Trigonal CaCo2F6 from first principles

CaCo2F6 was derived from MgMn2F6 (R-3) by replacing Mn by Co, then replacing Mg by Ca.

Method
We optimised the atoms and lattice with plane-wave PBEsol in our DFT code, keeping the symmetry. For comparison we relaxed it with the machine-learned potential PET-OMat-S, r2SCAN (our DFT code) and the hybrid HSE06 (VASP).

Computing times, on virtual CPUs of a shared AMD EPYC server
Method | k-points | One run
PBEsol (our DFT code) | 6×6×6 | 40 s on 1 CPU
r2SCAN (our DFT code) | 6×6×6 | 37 s on 1 CPU
TASK (VASP) | 6×6×6 | not given
HSE06 (VASP) | 3×3×3 | not given
PET-OMat-S | n/a | under 1 s on 1 CPU
PBEsol+DMFT (w2dynamics) | 8×8×8 | not given
One run is the wall time to compute the 9-atom cell from scratch, at fixed geometry with those k-points, plus any analysis of its bands, orbitals and charges, which differs between methods. Semilocal runs correct the energies, forces and stresses of HSE06 (VASP) for a coarse k-mesh, and a single run's time leaves them out. DMFT's k-points and times are for primitive cells, which can have fewer atoms, and one run covers its bands and all the iterations of its loop.

PBEsol often misses the gap of magnetic compounds like this one. Bulk CaCo2F6 was computed with parallel spins. At its relaxed geometry under PBEsol, the lower of two antiparallel starts ends within 15 meV per magnetic atom, so the true order is left open.

Structure
The crystal is trigonal (R-3). Its primitive cell in POSCAR format:
CaCo2F6
1.0
2.691 1.5537 5.5846
-2.691 1.5537 5.5846
0 -3.1073 5.5846
F Ca Co
6 1 2
Direct
0.8346 0.0401 0.4154
0.1654 0.9599 0.5846
0.0401 0.4154 0.8346
0.9599 0.5846 0.1654
0.4154 0.8346 0.0401
0.5846 0.1654 0.9599
0 0 0
0.8242 0.8242 0.8242
0.1758 0.1758 0.1758

Properties
Property | Method and value
Formation energy (eV/atom) | PBEsol gives −2.274, r2SCAN gives −2.687, HSE06 gives −2.942
Spin moment per atom (μB) | PBEsol gives 0.67, r2SCAN gives 0.67, HSE06 gives 0.67
Volume per atom (Å³) | PBEsol gives 15.57, PET-OMat-S gives 16.22, r2SCAN gives 15.76, HSE06 gives 16.02
Highest TO phonon at Γ (cm⁻¹) | PBEsol gives 452, PET-OMat-S gives 445, r2SCAN gives 470

It has no band gap in PBEsol. Dynamical mean-field theory (PBEsol+DMFT in w2dynamics; U = 8.1 eV and J = 0.88 eV on Co d; a static U of 12 eV on F p) describes the paramagnet at 600 K. Such results depend on U and J. The paramagnet is an insulator, but the Monte Carlo doesn't settle the size of its gap. It has unscreened d moments of up to 2.9 μB.

Stability
At 0 K, PBEsol finds it unstable against strain.